Relaxed structures: PbGeCSi

One point defect at a time was put into PbGeCSi: C vacancy; Si vacancy. The perfect cell has 28 atoms. Its lattice was held, and the atoms relaxed.

A neutral C vacancy in PbGeCSi (R3m), 28-atom cell, relaxed in PBE (GPAW):
{"group": "R3", "cell": {"a": 10.238, "c": 18.964}, "sites": [["C", "9b", 0.0452, 0.2347, 0.3398], ["C", "9b", 0.1425, 0.7112, 0.6728], ["Ge", "3a", 0, 0, 0.1528], ["Ge", "9b", 0.0454, 0.2315, 0.8151], ["Ge", "9b", 0.1412, 0.7141, 0.1544], ["Pb", "3a", 0, 0, 0.2968], ["Pb", "9b", 0.0472, 0.2375, 0.963], ["Pb", "9b", 0.1474, 0.7135, 0.3032], ["Si", "3a", 0, 0, 0.7534], ["Si", "9b", 0.0459, 0.2354, 0.4385], ["Si", "9b", 0.144, 0.7148, 0.7712]]}

A neutral Si vacancy in PbGeCSi (R3m), 28-atom cell, relaxed in PBE (GPAW):
{"group": "R3", "cell": {"a": 10.238, "c": 18.964}, "sites": [["C", "3a", 0, 0, 0.2257], ["C", "9b", 0.0524, 0.2411, 0.7633], ["C", "9b", 0.1433, 0.7161, 0.0966], ["Ge", "3a", 0, 0, 0.5751], ["Ge", "9b", 0.0397, 0.2094, 0.2385], ["Ge", "9b", 0.1472, 0.7237, 0.5765], ["Pb", "3a", 0, 0, 0.7209], ["Pb", "9b", 0.0494, 0.2403, 0.3871], ["Pb", "9b", 0.1512, 0.7107, 0.7234], ["Si", "9b", 0.0572, 0.2431, 0.8621], ["Si", "9b", 0.1425, 0.7201, 0.1952]]}
